Relaxed structures: Ti4Nb4Si5Ge3

In Ti4Nb4Si5Ge3, one Si atom in 10 (site 3 of 5) was replaced by As, Sb or Pb. All runs used one cell of 32 atoms, in which the atoms and the lattice relaxed.

Ti4Nb4Si5Ge3 (Pm), relaxed in r2SCAN:
{"group": "Pm", "cell": {"a": 8.827, "b": 3.587, "c": 8.857, "beta": 116.43}, "sites": [["Ge", "1b", 0.3459, 0.5, 0.6026], ["Ge", "1b", 0.5988, 0.5, 0.3415], ["Ge", "1b", 0.8536, 0.5, 0.1081], ["Nb", "1a", 0.4911, 0, 0.4865], ["Nb", "1a", 0.9775, 0, 0.9716], ["Nb", "1b", 0.2366, 0.5, 0.2348], ["Nb", "1b", 0.478, 0.5, 0.9795], ["Si", "1a", 0.1013, 0, 0.3517], ["Si", "1a", 0.312, 0, 0.0617], ["Si", "1a", 0.6016, 0, 0.8522], ["Si", "1a", 0.8631, 0, 0.613], ["Si", "1b", 0.0783, 0.5, 0.8231], ["Ti", "1a", 0.223, 0, 0.7282], ["Ti", "1a", 0.7292, 0, 0.2334], ["Ti", "1b", 0.725, 0.5, 0.7302], ["Ti", "1b", 0.979, 0.5, 0.476]]}

As substituting for Si (site 3 of 5) in Ti4Nb4Si5Ge3 (Pm), 1 in 10, relaxed in r2SCAN (doubtful: the cells may differ in a second way, such as a distortion that only some of them made, so their differences needn't come from the stated change):
32
Lattice="0 -7.1186 0 8.8629 0 -0.8811 -3.1561 -3.5593 8.3684" pbc="T T T"
Ti 4.615 -5.339 -0.403
Ti 4.612 -1.78 -0.353
Nb 0.169 -7.108 -0.004
Nb 0.169 -3.57 -0.004
Ge 7.515 -5.339 0.447
Ge 7.541 -1.78 0.454
Si 3.142 -7.053 0.977
Si 3.142 -3.625 0.977
Ti 5.903 -7.123 1.507
Ti 5.903 -3.555 1.507
Ti 1.396 -5.339 2.046
Ti 1.445 -1.78 2.046
Ge 4.573 -5.339 2.776
Ge 4.573 -1.78 2.785
Si 0.161 -7.125 3.406
Si 0.161 -3.553 3.406
Nb 2.902 -7.118 3.766
Nb 2.902 -3.56 3.766
Nb -1.512 -8.898 4.229
Nb -1.523 -5.339 4.215
Si 6.016 -7.134 4.781
Si 6.016 -3.544 4.781
Ge 1.406 -8.898 5.141
Ge 1.415 -5.339 5.165
Nb 4.263 -5.339 5.639
Nb 4.26 -8.898 5.67
Ti -0.205 -7.127 6.213
Ti -0.205 -3.551 6.213
Si 3.079 -7.108 7.122
Si 3.079 -3.57 7.122
As -1.188 -5.339 7.748
Si -1.195 -8.898 7.763

As substituting for Si (site 3 of 5) in Ti4Nb4Si5Ge3 (Pm), 1 in 10, relaxed in PBEsol (doubtful: the cells may differ in a second way, such as a distortion that only some of them made, so their differences needn't come from the stated change):
32
Lattice="0 -7.0716 0 8.8075 0 -0.9166 -3.1785 -3.5358 8.2826" pbc="T T T"
Ti 4.565 -5.304 -0.369
Ti 4.564 -1.768 -0.322
Nb 0.164 -7.066 0.06
Nb 0.164 -3.542 0.06
Ge 7.442 -5.304 0.405
Ge 7.458 -1.768 0.407
Si 3.126 -7.02 0.957
Si 3.126 -3.587 0.957
Ti 5.892 -7.074 1.489
Ti 5.892 -3.533 1.489
Ti 1.441 -5.304 2.008
Ti 1.486 -1.768 2.014
Ge 4.528 -5.304 2.728
Ge 4.526 -1.768 2.732
Si 0.081 -7.077 3.219
Si 0.081 -3.53 3.219
Nb 2.872 -7.071 3.75
Nb 2.872 -3.537 3.75
Nb -1.502 -8.839 4.227
Nb -1.516 -5.304 4.216
Si 5.97 -7.09 4.715
Si 5.97 -3.517 4.715
Ge 1.384 -8.839 5.072
Ge 1.391 -5.304 5.09
Nb 4.235 -8.839 5.61
Nb 4.242 -5.304 5.582
Ti -0.177 -7.077 6.14
Ti -0.177 -3.53 6.14
Si 2.912 -7.061 6.936
Si 2.912 -3.546 6.936
Si -1.287 -8.839 7.581
As -1.26 -5.304 7.592

Sb substituting for Si (site 3 of 5) in Ti4Nb4Si5Ge3 (Pm), 1 in 10, relaxed in r2SCAN:
32
Lattice="0 -7.1914 0 8.9075 0 -0.8722 -3.1682 -3.5957 8.3268" pbc="T T T"
Ti 4.565 -5.394 -0.305
Ti 4.613 -1.798 -0.286
Nb 0.035 -7.122 0.166
Nb 0.035 -3.665 0.166
Ge 7.492 -1.798 0.458
Ge 7.491 -5.394 0.566
Si 3.235 -7.172 1.068
Si 3.235 -3.615 1.068
Ti 5.997 -7.199 1.526
Ti 5.997 -3.588 1.526
Ti 1.552 -5.394 1.995
Ti 1.518 -1.798 2.058
Ge 4.57 -5.394 2.745
Ge 4.581 -1.798 2.772
Si 0.011 -7.162 3.138
Si 0.011 -3.625 3.138
Nb 2.902 -7.181 3.838
Nb 2.902 -3.606 3.838
Nb -1.502 -8.989 4.269
Nb -1.565 -5.394 4.332
Si 6.147 -7.252 4.874
Si 6.147 -3.535 4.874
Ge 1.535 -8.989 5.12
Ge 1.428 -5.394 5.075
Nb 4.387 -8.989 5.649
Nb 4.418 -5.394 5.62
Ti -0.007 -7.262 6.082
Ti -0.007 -3.525 6.082
Si 2.961 -7.187 6.93
Si 2.961 -3.6 6.93
Sb -1.325 -5.394 7.528
Si -1.311 -8.989 7.58

Sb substituting for Si (site 3 of 5) in Ti4Nb4Si5Ge3 (Pm), 1 in 10, relaxed in PBEsol:
32
Lattice="0 -7.1206 0 8.864 0 -0.9242 -3.2057 -3.5603 8.2826" pbc="T T T"
Ti 4.557 -5.34 -0.337
Ti 4.574 -1.78 -0.295
Nb 0.055 -7.048 0.163
Nb 0.055 -3.633 0.163
Ge 7.438 -1.78 0.381
Ge 7.419 -5.34 0.478
Si 3.193 -7.096 1.018
Si 3.193 -3.585 1.018
Ti 5.954 -7.132 1.494
Ti 5.954 -3.549 1.494
Ti 1.529 -5.34 1.975
Ti 1.5 -1.78 2.017
Ge 4.545 -5.34 2.714
Ge 4.562 -1.78 2.76
Si 0.027 -7.086 3.13
Si 0.027 -3.595 3.13
Nb 2.879 -7.107 3.788
Nb 2.879 -3.573 3.788
Nb -1.486 -8.901 4.232
Nb -1.565 -5.34 4.307
Si 6.041 -7.197 4.741
Si 6.041 -3.484 4.741
Ge 1.466 -8.901 5.032
Ge 1.412 -5.34 5.061
Nb 4.295 -8.901 5.621
Nb 4.365 -5.34 5.575
Ti -0.057 -7.194 6.047
Ti -0.057 -3.487 6.047
Si 2.871 -7.102 6.866
Si 2.871 -3.579 6.866
Sb -1.388 -5.34 7.441
Si -1.341 -8.901 7.537

Pb substituting for Si (site 3 of 5) in Ti4Nb4Si5Ge3 (Pm), 1 in 10, relaxed in r2SCAN:
32
Lattice="0 -7.2132 0 8.9639 0 -0.874 -3.1909 -3.6066 8.3223" pbc="T T T"
Ti 4.501 -5.41 -0.25
Ti 4.685 -1.803 -0.325
Nb -0.03 -7.125 0.19
Nb -0.03 -3.695 0.19
Ge 7.585 -1.803 0.54
Ge 7.575 -5.41 0.653
Si 3.301 -7.23 1.126
Si 3.301 -3.59 1.126
Ti 6.033 -7.216 1.491
Ti 6.033 -3.604 1.491
Ti 1.596 -5.41 1.896
Ti 1.51 -1.803 2.065
Ge 4.579 -1.803 2.745
Ge 4.584 -5.41 2.758
Si 0.001 -7.181 3.143
Si 0.001 -3.639 3.143
Nb 2.876 -7.202 3.844
Nb 2.876 -3.618 3.844
Nb -1.574 -9.016 4.291
Nb -1.618 -5.41 4.336
Si 6.222 -7.249 4.91
Ge 1.331 -5.41 4.946
Si 6.222 -3.571 4.91
Ge 1.745 -9.016 5.323
Nb 4.504 -9.016 5.59
Nb 4.438 -5.41 5.587
Ti 0.022 -7.32 6.001
Ti 0.022 -3.499 6.001
Si 3.008 -7.237 6.931
Si 3.008 -3.583 6.931
Si -1.476 -9.016 7.375
Pb -1.325 -5.41 7.527

Pb substituting for Si (site 3 of 5) in Ti4Nb4Si5Ge3 (Pm), 1 in 10, relaxed in PBEsol:
32
Lattice="0 -7.1549 0 8.8861 0 -0.9305 -3.2205 -3.5774 8.2732" pbc="T T T"
Ti 4.525 -5.366 -0.315
Ti 4.609 -1.789 -0.31
Nb 0.009 -7.057 0.197
Nb 0.009 -3.676 0.197
Ge 7.477 -1.789 0.418
Ge 7.428 -5.366 0.517
Si 3.208 -7.142 1.022
Si 3.208 -3.59 1.022
Ti 5.972 -7.167 1.479
Ti 5.972 -3.565 1.479
Ti 1.548 -5.366 1.927
Ti 1.495 -1.789 2.013
Ge 4.541 -5.366 2.703
Ge 4.536 -1.789 2.719
Si 0.024 -7.116 3.136
Si 0.024 -3.617 3.136
Nb 2.864 -7.136 3.783
Nb 2.864 -3.596 3.783
Nb -1.52 -8.944 4.252
Nb -1.591 -5.366 4.311
Si 6.064 -7.218 4.738
Si 6.064 -3.514 4.738
Ge 1.403 -5.366 5.041
Ge 1.567 -8.944 5.104
Nb 4.36 -8.944 5.579
Nb 4.38 -5.366 5.555
Ti -0.026 -7.253 5.994
Ti -0.026 -3.48 5.994
Si 2.891 -7.155 6.857
Si 2.891 -3.577 6.857
Si -1.438 -8.944 7.415
Pb -1.413 -5.366 7.416
